Relaxed structures: Sr2MgS3

In Sr2MgS3, every Sr atom was replaced by Ba or Pb. Each began in the structure of Sr2MgS3, and the atoms and the lattice relaxed within its symmetry.

Sr2MgS3 (P-3m1), relaxed in rev-vdW-DF2 (VASP):
{"group": "P-3m1", "cell": {"a": 4.063, "c": 9.957}, "sites": [["Mg", "1a", 0, 0, 0], ["S", "1b", 0, 0, 0.5], ["S", "2d", "1/3", "2/3", 0.8614], ["Sr", "2d", "1/3", "2/3", 0.3196]]}

Sr2MgS3 (P-3m1), relaxed in mBEEF (VASP):
{"group": "P-3m1", "cell": {"a": 4.088, "c": 10.046}, "sites": [["Mg", "1a", 0, 0, 0], ["S", "1b", 0, 0, 0.5], ["S", "2d", "1/3", "2/3", 0.8623], ["Sr", "2d", "1/3", "2/3", 0.3192]]}

Sr2MgS3 (P-3m1), relaxed in r2SCAN0+SOC (our DFT code):
{"group": "P-3m1", "cell": {"a": 4.067, "c": 9.99}, "sites": [["Mg", "1a", 0, 0, 0], ["S", "1b", 0, 0, 0.5], ["S", "2d", "1/3", "2/3", 0.8613], ["Sr", "2d", "1/3", "2/3", 0.3196]]}

Ba2MgS3 (P-3m1), relaxed in mBEEF (VASP):
{"group": "P-3m1", "cell": {"a": 4.251, "c": 10.527}, "sites": [["Ba", "2d", "1/3", "2/3", 0.3135], ["Mg", "1a", 0, 0, 0], ["S", "1b", 0, 0, 0.5], ["S", "2d", "1/3", "2/3", 0.8721]]}

Ba2MgS3 (P-3m1), relaxed in r2SCAN0+SOC (our DFT code):
{"group": "P-3m1", "cell": {"a": 4.238, "c": 10.493}, "sites": [["Ba", "2d", "1/3", "2/3", 0.3135], ["Mg", "1a", 0, 0, 0], ["S", "1b", 0, 0, 0.5], ["S", "2d", "1/3", "2/3", 0.872]]}

Pb2MgS3 (P-3m1), relaxed in rev-vdW-DF2 (VASP):
{"group": "P-3m1", "cell": {"a": 4.013, "c": 10.066}, "sites": [["Mg", "1a", 0, 0, 0], ["Pb", "2d", "1/3", "2/3", 0.3209], ["S", "1b", 0, 0, 0.5], ["S", "2d", "1/3", "2/3", 0.8642]]}

Pb2MgS3 (P-3m1), relaxed in mBEEF (VASP):
{"group": "P-3m1", "cell": {"a": 4.02, "c": 10.086}, "sites": [["Mg", "1a", 0, 0, 0], ["Pb", "2d", "1/3", "2/3", 0.321], ["S", "1b", 0, 0, 0.5], ["S", "2d", "1/3", "2/3", 0.8638]]}

Pb2MgS3 (P-3m1), relaxed in r2SCAN0+SOC (our DFT code):
{"group": "P-3m1", "cell": {"a": 4.005, "c": 10.063}, "sites": [["Mg", "1a", 0, 0, 0], ["Pb", "2d", "1/3", "2/3", 0.3211], ["S", "1b", 0, 0, 0.5], ["S", "2d", "1/3", "2/3", 0.8631]]}

Ba2MgS3 (P-3m1), held on the lattice of Sr2MgS3, relaxed in HSE06 (our DFT code):
{"group": "P-3m1", "cell": {"a": 4.072, "c": 9.985}, "sites": [["Ba", "2d", "1/3", "2/3", 0.3113], ["Mg", "1a", 0, 0, 0], ["S", "1b", 0, 0, 0.5], ["S", "2d", "1/3", "2/3", 0.8753]]}

Ba2MgS3 (P-3m1), held on the lattice of Sr2MgS3, relaxed in PBEsol (our DFT code):
{"group": "P-3m1", "cell": {"a": 4.042, "c": 9.886}, "sites": [["Ba", "2d", "1/3", "2/3", 0.3109], ["Mg", "1a", 0, 0, 0], ["S", "1b", 0, 0, 0.5], ["S", "2d", "1/3", "2/3", 0.8754]]}

Ba2MgS3 (P-3m1), held on the lattice of Sr2MgS3, relaxed in r2SCAN (our DFT code):
{"group": "P-3m1", "cell": {"a": 4.078, "c": 10.01}, "sites": [["Ba", "2d", "1/3", "2/3", 0.3112], ["Mg", "1a", 0, 0, 0], ["S", "1b", 0, 0, 0.5], ["S", "2d", "1/3", "2/3", 0.8757]]}

Ba2MgS3 (P-3m1), held on the lattice of Sr2MgS3, relaxed in mBEEF (VASP):
{"group": "P-3m1", "cell": {"a": 4.088, "c": 10.046}, "sites": [["Ba", "2d", "1/3", "2/3", 0.3115], ["Mg", "1a", 0, 0, 0], ["S", "1b", 0, 0, 0.5], ["S", "2d", "1/3", "2/3", 0.8753]]}

Ba2MgS3 (P-3m1), held on the lattice of Sr2MgS3, relaxed in r2SCAN0+SOC (our DFT code):
{"group": "P-3m1", "cell": {"a": 4.067, "c": 9.99}, "sites": [["Ba", "2d", "1/3", "2/3", 0.3113], ["Mg", "1a", 0, 0, 0], ["S", "1b", 0, 0, 0.5], ["S", "2d", "1/3", "2/3", 0.8756]]}
